Relaxed structures: YSc5InN7

One point defect at a time was put into YSc5InN7: N vacancy (site 2 of 7); Sc vacancy (site 4 of 5); Li interstitial. The perfect cell has 28 atoms. Its lattice was held, and the atoms relaxed.

YSc5InN7 (Cm), relaxed in r2SCAN+D3(BJ):
{"group": "Cm", "cell": {"a": 10.199, "b": 4.572, "c": 7.228, "beta": 98.02}, "sites": [["In", "2a", 0.3565, 0.5, 0.5694], ["N", "2a", 0.0817, 0, 0.7192], ["N", "2a", 0.137, 0.5, 0.4141], ["N", "2a", 0.2149, 0, 0.1452], ["N", "2a", 0.2915, 0.5, 0.8704], ["N", "2a", 0.3497, 0, 0.566], ["N", "2a", 0.4298, 0.5, 0.2788], ["N", "2a", 0.4975, 0, 0.0065], ["Sc", "2a", 0.144, 0, 0.4226], ["Sc", "2a", 0.215, 0.5, 0.1444], ["Sc", "2a", 0.2854, 0, 0.8622], ["Sc", "2a", 0.4278, 0, 0.2816], ["Sc", "2a", 0.4988, 0.5, 0.0063], ["Y", "2a", 0.0704, 0.5, 0.7133]]}

A neutral N vacancy (site 2 of 7) in YSc5InN7 (Cm), 28-atom cell, relaxed in r2SCAN:
27
Lattice="5.1168 2.2938 0.0041 -5.1168 6.8815 -0.0041 -1.0176 -4.5877 7.1814" pbc="T T T"
N -0.017 2.283 0.031
N -0.043 6.892 0.027
Sc 0.024 4.58 0.067
Sc -4.994 6.889 0.058
N 2.051 4.571 1.014
N -3.069 6.899 1.01
Sc 1.994 2.307 1.141
Sc -3.052 4.577 1.075
N -1.014 0 1.942
Sc -1.058 2.29 2.009
N -1.023 4.587 2.04
Sc -1.036 6.888 1.983
N 0.985 2.292 2.966
N -4.145 4.59 2.966
Sc 1.036 -0.015 3.051
Sc 1.001 4.604 3.054
In -2.034 0.005 4.043
N 3.008 0.051 4.062
N -2.108 2.243 4.053
In -2.127 4.579 4.232
Y -0.071 -2.293 5.076
Y -0.028 2.297 5.109
N 0.133 -0.007 5.154
N 0.165 4.599 5.178
N -3.012 -0.009 6.245
Sc 2.049 0.138 6.17
Sc -3.034 2.151 6.154

A neutral N vacancy (site 2 of 7) in YSc5InN7 (Cm), 28-atom cell, relaxed in PBEsol:
27
Lattice="5.0876 2.2784 0.0053 -5.0876 6.8351 -0.0053 -1.0101 -4.5567 7.1409" pbc="T T T"
N -0.015 2.268 0.029
N -0.042 6.846 0.025
Sc 0.025 4.55 0.068
Sc -4.964 6.843 0.054
N 2.039 4.539 1.012
N -3.052 6.853 1.005
Sc 1.984 2.292 1.131
Sc -3.035 4.547 1.066
N -1.007 0 1.92
Sc -1.052 2.274 1.999
N -1.017 4.556 2.023
Sc -1.031 6.842 1.973
N 0.969 2.277 2.944
N -4.131 4.559 2.946
Sc 1.027 -0.014 3.032
Sc 0.994 4.574 3.037
In -2.023 0.005 4.02
N 2.992 0.049 4.04
N -2.095 2.229 4.03
In -2.116 4.549 4.217
Y -0.071 -2.277 5.046
N 0.147 -0.008 5.129
Y -0.026 2.281 5.08
N 0.178 4.568 5.152
Sc 2.04 0.136 6.139
Sc -3.013 2.138 6.12
N -2.997 -0.009 6.22

A neutral N vacancy (site 2 of 7) in YSc5InN7 (Cm), 28-atom cell, relaxed in r2SCAN+D3(BJ):
27
Lattice="5.0997 2.2859 0.0042 -5.0997 6.8578 -0.0042 -1.014 -4.5719 7.1561" pbc="T T T"
N -0.017 2.275 0.031
N -0.042 6.869 0.028
Sc 0.024 4.565 0.064
Sc -4.981 6.865 0.054
N 2.045 4.555 1.01
N -3.058 6.875 1.005
Sc 1.991 2.298 1.132
Sc -3.042 4.562 1.069
N -1.011 0 1.938
Sc -1.054 2.283 2.003
N -1.021 4.571 2.034
Sc -1.033 6.863 1.979
Sc 1.031 -0.015 3.039
N 0.981 2.284 2.955
N -4.131 4.574 2.956
Sc 0.998 4.588 3.043
In -2.028 0.005 4.031
N 2.998 0.047 4.049
N -2.102 2.238 4.04
In -2.118 4.564 4.218
Y -0.067 -2.285 5.06
N 0.131 -0.007 5.137
Y -0.026 2.288 5.09
N 0.161 4.583 5.161
Sc 2.044 0.133 6.149
Sc -3.024 2.149 6.133
N -3 -0.008 6.222

A neutral Sc vacancy (site 4 of 5) in YSc5InN7 (Cm), 28-atom cell, spin-polarized, relaxed in r2SCAN:
27
Lattice="5.1168 2.2938 0.0041 -5.1168 6.8815 -0.0041 -1.0176 -4.5877 7.1814" pbc="T T T"
N -0.044 2.292 0.044
Sc 5.063 2.26 0.075
Sc -0.024 4.617 0.069
Sc 2.063 2.235 1.042
Sc -3.05 4.641 1.046
N -3.218 6.873 0.962
N 2.027 4.599 1.053
N -1.005 0.146 2.016
Sc -1.027 2.29 2.017
N -0.961 4.436 1.994
Sc 1.102 -0.035 3.003
N 1.016 2.276 2.986
N -3.95 4.605 3.022
Sc 1.041 4.636 3.011
In -2.016 -0.04 4.04
N -2.117 2.294 4.072
In -1.978 4.632 4.054
N 2.9 0.007 4.259
Y -0.039 -2.286 5.064
Y 0.018 2.29 5.084
N 0.074 4.599 5.116
N 0.06 -0.007 5.175
Sc 2.026 -0.005 6.226
Sc -3.075 2.295 6.238
N 2.057 -2.321 6.293
N -3.031 0.027 6.265
N -0.998 2.287 7.116

A neutral Sc vacancy (site 4 of 5) in YSc5InN7 (Cm), 28-atom cell, spin-polarized, relaxed in PBEsol (doubtful):
27
Lattice="5.0876 2.2784 0.0053 -5.0876 6.8351 -0.0053 -1.0101 -4.5567 7.1409" pbc="T T T"
N -0.042 2.279 0.038
Sc 5.035 2.227 0.072
Sc -0.026 4.609 0.072
Sc 2.053 2.217 1.042
Sc -3.047 4.609 1.043
N 2.015 4.571 1.048
N -3.211 6.821 0.969
N -0.997 0.139 1.99
Sc -1.021 2.274 2.01
N -0.953 4.404 1.97
Sc 1.079 -0.046 2.991
N 0.997 2.259 2.951
N -3.937 4.569 3.015
Sc 1.021 4.616 3
In -2.002 -0.039 4.01
N -2.097 2.262 4.037
In -1.977 4.602 4.023
N 2.889 0.023 4.243
Y -0.038 -2.27 5.038
N 0.094 -0.008 5.145
Y 0.021 2.275 5.057
N 0.103 4.571 5.087
N -3.013 0.028 6.244
Sc 2.02 -0.001 6.195
Sc -3.037 2.275 6.21
N 2.043 -2.305 6.269
N -0.996 2.276 7.058

A neutral Sc vacancy (site 4 of 5) in YSc5InN7 (Cm), 28-atom cell, spin-polarized, relaxed in r2SCAN+D3(BJ):
27
Lattice="5.0997 2.2859 0.0042 -5.0997 6.8578 -0.0042 -1.014 -4.5719 7.1561" pbc="T T T"
N -0.043 2.284 0.043
Sc 5.048 2.255 0.074
Sc -0.021 4.599 0.069
Sc 2.059 2.227 1.039
Sc -3.033 4.626 1.044
N 2.022 4.581 1.049
N -3.202 6.85 0.96
N -1 0.14 2.009
Sc -1.025 2.281 2.012
N -0.959 4.426 1.987
Sc 1.094 -0.035 2.992
N 1.01 2.269 2.977
N -3.945 4.588 3.008
Sc 1.033 4.62 3.001
In -2.011 -0.041 4.026
In -1.974 4.616 4.042
N -2.111 2.286 4.058
N 2.892 0.005 4.239
Y -0.04 -2.277 5.044
Y 0.017 2.282 5.067
N 0.076 4.583 5.102
N 0.061 -0.007 5.158
N -3.02 0.025 6.241
Sc 2.02 -0.005 6.203
Sc -3.066 2.288 6.212
N 2.052 -2.311 6.266
N -0.994 2.279 7.097

A neutral Li interstitial in YSc5InN7 (Cm), 28-atom cell, relaxed in r2SCAN:
29
Lattice="5.1168 2.2938 0.0041 -5.1168 6.8815 -0.0041 -1.0176 -4.5877 7.1814" pbc="T T T"
Sc 0.026 0.032 0.085
N 0.003 2.32 0.091
Sc 0.01 4.626 0.107
N -0.023 6.929 0.084
Sc -3.113 4.742 0.937
Sc 2.089 2.327 1.082
N 2.069 4.634 1.114
N -3.041 6.925 1.06
Sc -0.895 2.163 2.004
N -0.962 0.009 2.061
N -1.029 4.596 2.073
Sc -1.003 6.91 2.069
Li -2.517 3.512 2.645
N 1.009 2.299 3.027
N -4.061 4.61 3.013
Sc 1.095 -0.002 3.09
Sc 0.87 4.493 3.106
In -2.036 0.057 4.144
N 3.041 0.084 4.124
N -2.13 2.361 4.095
In -1.985 4.788 4.385
Y -0.024 2.302 5.148
Y 0.051 -2.226 5.173
N 0.11 0.04 5.22
N 0.086 4.622 5.214
Sc -3.047 2.34 6.216
N 2.106 -2.239 6.332
N -3.01 0.059 6.269
Sc 2.051 0.091 6.296

A neutral Li interstitial in YSc5InN7 (Cm), 28-atom cell, relaxed in PBEsol:
29
Lattice="5.0876 2.2784 0.0053 -5.0876 6.8351 -0.0053 -1.0101 -4.5567 7.1409" pbc="T T T"
Sc 0.029 0.031 0.087
N 0.005 2.303 0.086
Sc 0.012 4.595 0.102
N -0.023 6.881 0.08
Sc -3.097 4.705 0.926
Sc 2.076 2.31 1.077
N 2.056 4.603 1.109
N -3.024 6.878 1.055
N -0.956 0.006 2.043
Sc -0.894 2.149 1.991
N -1.022 4.565 2.049
Sc -1 6.86 2.058
Li -2.502 3.501 2.639
N 0.994 2.281 3.007
N -4.051 4.578 2.989
Sc 1.088 -0.005 3.071
Sc 0.862 4.463 3.082
In -2.025 0.06 4.12
N 3.026 0.085 4.099
N -2.117 2.35 4.073
In -1.966 4.758 4.379
Y 0.054 -2.212 5.141
Y -0.023 2.287 5.116
N 0.126 0.04 5.195
N 0.102 4.59 5.191
N -2.993 0.058 6.237
Sc -3.029 2.324 6.183
N 2.09 -2.225 6.31
Sc 2.042 0.089 6.26

A neutral Li interstitial in YSc5InN7 (Cm), 28-atom cell, relaxed in r2SCAN+D3(BJ):
29
Lattice="5.0997 2.2859 0.0042 -5.0997 6.8578 -0.0042 -1.014 -4.5719 7.1561" pbc="T T T"
Sc 0.027 0.033 0.085
N 0.004 2.313 0.091
Sc 0.011 4.61 0.104
N -0.023 6.904 0.084
Sc -3.102 4.724 0.934
Sc 2.082 2.319 1.079
N 2.062 4.618 1.109
N -3.03 6.902 1.056
Sc -0.894 2.158 1.998
N -0.96 0.008 2.056
N -1.029 4.579 2.068
Sc -1.001 6.886 2.063
Li -2.511 3.499 2.633
N 1.005 2.29 3.017
N -4.049 4.592 3.002
Sc 1.089 -0.002 3.08
Sc 0.868 4.479 3.096
In -2.029 0.058 4.129
N 3.03 0.083 4.111
N -2.123 2.354 4.08
In -1.978 4.769 4.366
Y -0.023 2.295 5.13
Y 0.051 -2.219 5.154
N 0.111 0.04 5.202
N 0.088 4.606 5.198
N -2.998 0.059 6.246
Sc -3.036 2.333 6.195
N 2.1 -2.231 6.31
Sc 2.046 0.089 6.271
